Relaxed structures: In6NP5

One point defect at a time was put into In6NP5: N-on-In antisite (site 1 of 6); O interstitial. The perfect cell has 36 atoms. Its lattice was held, and the atoms relaxed.

In6NP5 (P3m1), relaxed in r2SCAN+D4 (our DFT code):
{"group": "P3m1", "cell": {"a": 4.062, "c": 19.955}, "sites": [["In", "1a", 0, 0, 0.5155], ["In", "1a", 0, 0, 0.9964], ["In", "1b", "1/3", "2/3", 0.1695], ["In", "1b", "1/3", "2/3", 0.65], ["In", "1c", "2/3", "1/3", 0.3426], ["In", "1c", "2/3", "1/3", 0.8233], ["N", "1b", "1/3", "2/3", 0.5415], ["P", "1a", 0, 0, 0.3878], ["P", "1a", 0, 0, 0.8693], ["P", "1b", "1/3", "2/3", 0.0423], ["P", "1c", "2/3", "1/3", 0.2153], ["P", "1c", "2/3", "1/3", 0.6964]]}

In6NP5 (P3m1), relaxed in LDA (CP2K):
{"group": "P3m1", "cell": {"a": 4.03, "c": 19.811}, "sites": [["In", "1a", 0, 0, 0.0036], ["In", "1a", 0, 0, 0.4845], ["In", "1b", "1/3", "2/3", 0.3498], ["In", "1b", "1/3", "2/3", 0.8305], ["In", "1c", "2/3", "1/3", 0.1767], ["In", "1c", "2/3", "1/3", 0.6575], ["N", "1b", "1/3", "2/3", 0.4587], ["P", "1a", 0, 0, 0.1306], ["P", "1a", 0, 0, 0.6123], ["P", "1b", "1/3", "2/3", 0.9576], ["P", "1c", "2/3", "1/3", 0.3035], ["P", "1c", "2/3", "1/3", 0.7847]]}

A neutral N-on-In antisite (site 1 of 6) in In6NP5 (P3m1), 36-atom cell, relaxed in r2SCAN (our DFT code):
{"group": "P31m", "cell": {"a": 7.059, "c": 20.016}, "sites": [["In", "1a", 0, 0, 0.5141], ["In", "2b", "1/3", "2/3", 0.5151], ["In", "2b", "1/3", "2/3", 0.9895], ["In", "3c", 0, 0.3265, 0.1688], ["In", "3c", 0, 0.3322, 0.649], ["In", "3c", 0, 0.6646, 0.3421], ["In", "3c", 0, 0.6858, 0.8225], ["N", "1a", 0, 0, 0.0403], ["N", "3c", 0, 0.3327, 0.5403], ["P", "1a", 0, 0, 0.3853], ["P", "1a", 0, 0, 0.8793], ["P", "2b", "1/3", "2/3", 0.3872], ["P", "2b", "1/3", "2/3", 0.8633], ["P", "3c", 0, 0.2565, 0.0419], ["P", "3c", 0, 0.6613, 0.2141], ["P", "3c", 0, 0.666, 0.6949]]}

A neutral N-on-In antisite (site 1 of 6) in In6NP5 (P3m1), 36-atom cell, relaxed in PBEsol (our DFT code):
{"group": "P31m", "cell": {"a": 7.026, "c": 19.932}, "sites": [["In", "1a", 0, 0, 0.5143], ["In", "2b", "1/3", "2/3", 0.5152], ["In", "2b", "1/3", "2/3", 0.9894], ["In", "3c", 0, 0.3126, 0.8231], ["In", "3c", 0, 0.3354, 0.3416], ["In", "3c", 0, 0.6676, 0.6493], ["In", "3c", 0, 0.6733, 0.1681], ["N", "1a", 0, 0, 0.0407], ["N", "3c", 0, 0.6672, 0.5402], ["P", "1a", 0, 0, 0.3851], ["P", "1a", 0, 0, 0.8821], ["P", "2b", "1/3", "2/3", 0.3871], ["P", "2b", "1/3", "2/3", 0.8629], ["P", "3c", 0, 0.3336, 0.6955], ["P", "3c", 0, 0.3386, 0.2137], ["P", "3c", 0, 0.7433, 0.0413]]}

A neutral N-on-In antisite (site 1 of 6) in In6NP5 (P3m1), 36-atom cell, relaxed in r2SCAN+D4 (our DFT code):
{"group": "P31m", "cell": {"a": 7.036, "c": 19.955}, "sites": [["In", "1a", 0, 0, 0.4858], ["In", "2b", "1/3", "2/3", 0.0104], ["In", "2b", "1/3", "2/3", 0.4848], ["In", "3c", 0, 0.3138, 0.1772], ["In", "3c", 0, 0.3354, 0.6581], ["In", "3c", 0, 0.6677, 0.3509], ["In", "3c", 0, 0.6731, 0.8315], ["N", "1a", 0, 0, 0.9597], ["N", "3c", 0, 0.6672, 0.4599], ["P", "1a", 0, 0, 0.1198], ["P", "1a", 0, 0, 0.6147], ["P", "2b", "1/3", "2/3", 0.1366], ["P", "2b", "1/3", "2/3", 0.6127], ["P", "3c", 0, 0.3339, 0.3049], ["P", "3c", 0, 0.3385, 0.786], ["P", "3c", 0, 0.7428, 0.9585]]}

A neutral N-on-In antisite (site 1 of 6) in In6NP5 (P3m1), 36-atom cell, relaxed in LDA (CP2K):
{"group": "P31m", "cell": {"a": 6.98, "c": 19.811}, "sites": [["In", "1a", 0, 0, 0.4858], ["In", "2b", "1/3", "2/3", 0.0105], ["In", "2b", "1/3", "2/3", 0.4849], ["In", "3c", 0, 0.327, 0.8321], ["In", "3c", 0, 0.3324, 0.3505], ["In", "3c", 0, 0.6646, 0.6585], ["In", "3c", 0, 0.6877, 0.1766], ["N", "1a", 0, 0, 0.9594], ["N", "3c", 0, 0.3328, 0.4599], ["P", "1a", 0, 0, 0.1171], ["P", "1a", 0, 0, 0.615], ["P", "2b", "1/3", "2/3", 0.137], ["P", "2b", "1/3", "2/3", 0.613], ["P", "3c", 0, 0.2577, 0.9589], ["P", "3c", 0, 0.6617, 0.7865], ["P", "3c", 0, 0.6664, 0.3043]]}

A neutral O interstitial in In6NP5 (P3m1), 36-atom cell, relaxed in r2SCAN (our DFT code):
37
Lattice="-6.1137 3.5297 0 0 7.0595 0 0 0 -20.0158" pbc="T T T"
In -2.199 3.595 -19.878
In -4.213 7.167 -19.878
O -4.793 2.767 -17.779
P -0.041 0.024 -17.589
P -1.714 3.4 -17.369
P -3.801 6.844 -17.369
In -1.795 5.694 -16.403
In -5.829 5.767 -16.403
In -3.518 2.031 -16.311
P -4.006 2.313 -13.872
P -6.028 5.828 -13.877
P -1.947 5.836 -13.877
In -1.963 1.133 -12.943
In -3.99 4.676 -12.946
In -6.044 8.177 -12.946
N -1.986 1.147 -10.785
N -4.02 4.67 -10.785
N -6.054 8.205 -10.785
In -6.069 3.504 -10.268
In -1.994 3.503 -10.259
In -4.031 7.035 -10.259
P -0.029 0.017 -7.726
P -2.051 3.534 -7.714
P -4.087 7.069 -7.714
In -4.111 2.374 -6.837
In -0.012 2.367 -6.813
In -2.056 5.887 -6.813
P -4.187 2.417 -4.302
P -0.06 2.395 -4.271
P -2.104 5.914 -4.271
In -2.147 1.24 -3.454
In -0.074 4.739 -3.334
In -4.141 4.754 -3.334
P -2.277 1.315 -0.932
P -4.219 4.801 -0.791
P -0.153 4.783 -0.791
In -0.261 0.151 -0.084

A neutral O interstitial in In6NP5 (P3m1), 36-atom cell, relaxed in PBEsol (our DFT code):
37
Lattice="-6.0847 3.513 0 0 7.026 0 0 0 -19.9318" pbc="T T T"
In -2.209 3.586 -19.786
In -4.211 7.146 -19.786
O -4.734 2.733 -17.743
P -0.014 0.008 -17.526
P -1.679 3.364 -17.301
P -3.753 6.798 -17.301
In -1.754 5.649 -16.331
In -5.77 5.721 -16.331
In -3.48 2.009 -16.237
P -3.989 2.303 -13.815
P -5.997 5.798 -13.821
P -1.935 5.808 -13.821
In -1.955 1.129 -12.89
In -3.968 4.654 -12.889
In -6.015 8.135 -12.889
N -1.977 1.141 -10.735
N -4 4.649 -10.732
N -6.026 8.166 -10.732
In -6.041 3.488 -10.229
In -1.984 3.486 -10.218
In -4.011 7.001 -10.218
P -0.036 0.021 -7.695
P -2.047 3.52 -7.681
P -4.072 7.039 -7.681
In -4.099 2.367 -6.807
In -0.017 2.36 -6.78
In -2.052 5.861 -6.78
P -4.18 2.413 -4.285
P -0.066 2.389 -4.251
P -2.102 5.888 -4.251
In -2.146 1.239 -3.445
In -4.129 4.736 -3.312
In -0.082 4.721 -3.312
P -2.291 1.323 -0.935
P -4.217 4.79 -0.782
P -0.172 4.77 -0.782
In -0.286 0.165 -0.087

A neutral O interstitial in In6NP5 (P3m1), 36-atom cell, relaxed in r2SCAN+D4 (our DFT code):
37
Lattice="-6.0932 3.5179 0 0 7.0358 0 0 0 -19.9554" pbc="T T T"
In -2.204 3.588 -19.811
In -4.209 7.151 -19.811
O -4.756 2.746 -17.751
P -0.023 0.013 -17.538
P -1.688 3.377 -17.317
P -3.768 6.809 -17.317
In -5.788 5.735 -16.35
In -1.767 5.663 -16.35
In -3.494 2.017 -16.266
P -3.999 2.309 -13.839
P -6.01 5.809 -13.835
P -1.943 5.818 -13.835
In -1.962 1.133 -12.905
In -3.979 4.661 -12.906
In -6.026 8.151 -12.906
N -1.982 1.145 -10.751
N -4.008 4.655 -10.749
N -6.035 8.179 -10.749
In -6.05 3.493 -10.239
In -1.989 3.492 -10.229
In -4.019 7.012 -10.229
P -0.033 0.019 -7.705
P -2.047 3.524 -7.692
P -4.075 7.047 -7.692
In -4.101 2.368 -6.816
In -0.015 2.361 -6.79
In -2.052 5.868 -6.79
P -4.178 2.412 -4.29
P -0.063 2.389 -4.257
P -2.1 5.895 -4.257
In -2.144 1.238 -3.444
In -4.131 4.74 -3.32
In -0.077 4.725 -3.32
P -2.282 1.318 -0.93
P -4.214 4.792 -0.785
P -0.164 4.772 -0.785
In -0.273 0.157 -0.083

A neutral O interstitial in In6NP5 (P3m1), 36-atom cell, relaxed in LDA (CP2K):
37
Lattice="-6.0451 3.4902 0 0 6.9803 0 0 0 -19.8115" pbc="T T T"
In -2.21 3.565 -19.658
In -4.193 7.111 -19.658
O -4.686 2.705 -17.664
P -6.043 3.489 -17.431
P -1.658 3.334 -17.194
P -3.717 6.749 -17.194
In -1.725 5.609 -16.237
In -5.72 5.67 -16.237
In -3.453 1.994 -16.138
P -3.967 2.29 -13.732
P -5.959 5.76 -13.742
P -1.922 5.771 -13.742
In -1.943 1.122 -12.817
In -3.943 4.627 -12.815
In -5.978 8.081 -12.815
N -1.966 1.135 -10.67
N -3.975 4.62 -10.665
N -5.989 8.113 -10.665
In -6.002 3.465 -10.165
In -1.97 3.464 -10.154
In -3.985 6.955 -10.154
P -0.037 0.021 -7.647
P -2.035 3.497 -7.632
P -4.046 6.994 -7.632
In -4.074 2.352 -6.764
In -0.017 2.345 -6.737
In -2.039 5.823 -6.737
P -4.156 2.399 -4.256
P -0.066 2.374 -4.223
P -2.089 5.851 -4.223
In -2.135 1.233 -3.424
In -4.103 4.707 -3.287
In -0.083 4.69 -3.287
P -2.287 1.32 -0.93
P -0.183 4.741 -0.773
P -4.197 4.769 -0.773
In -0.293 0.169 -0.092
